Relaxed structures: Li4SrP2

Films of Li4SrP2 with (10-10) faces were cut to different thicknesses. Each has the bulk's composition, and bare surfaces. Indices refer to the conventional cell of the ordered crystal (R-3m). The in-plane lattice was held at the bulk's, and all atoms relaxed.

The (10-10) surface of Li4SrP2 (R-3m), 3.7 Å film, relaxed in PBEsol (VASP):
21
Lattice="4.2525 0 0 0 23.2566 0 0 0 15.4552" pbc="T T F"
Li 2.126 17.679 5.228
Sr 2.126 8.203 6.041
Li 2.126 11.602 6.071
Li 2.126 3.868 6.498
P 0 10.114 6.713
Li 0 1.096 7.026
Li 2.126 20.432 7.246
P 2.126 17.665 7.476
Li 0 18.758 7.628
P 2.126 1.824 7.75
P 2.126 5.928 7.706
Sr 0 15.504 7.728
Li 0 12.25 7.827
P 2.126 13.344 7.98
Li 2.126 10.577 8.209
Li 0 6.657 8.429
P 0 20.894 8.742
Li 2.126 3.885 8.957
Li 2.126 19.407 9.385
Sr 2.126 22.806 9.414
Li 2.126 13.33 10.228

The (10-10) surface of Li4SrP2 (R-3m), 6.1 Å film, relaxed in PBEsol (VASP):
35
Lattice="4.2525 0 0 0 23.2566 0 0 0 17.9104" pbc="T T F"
Li 2.126 11.415 5.768
Sr 2.126 8.011 5.939
Li 2.126 22.779 5.901
Li 2.126 4.004 6.158
P 2.126 1.773 6.485
P 0 9.814 6.495
Li 2.126 20.178 6.803
Li 0 5.489 7.158
Li 0 1.955 7.286
Li 0 12.176 7.267
P 2.126 13.253 7.484
P 0 21.013 7.675
P 2.126 5.775 8.082
Li 2.126 10.66 8.082
Li 0 18.658 8.437
Li 2.126 3.076 8.583
Sr 0 14.968 8.584
Sr 2.126 0 8.955
Sr 0 8.289 9.327
Li 2.126 20.181 9.328
Li 0 4.599 9.474
Li 2.126 12.597 9.829
P 2.126 17.482 9.828
P 0 2.243 10.235
P 2.126 10.004 10.427
Li 0 11.08 10.643
Li 0 21.301 10.625
Li 0 17.768 10.753
Li 2.126 3.079 11.108
P 0 13.442 11.416
P 2.126 21.483 11.426
Li 2.126 19.253 11.753
Li 2.126 0.477 12.01
Sr 2.126 15.245 11.971
Li 2.126 11.842 12.142
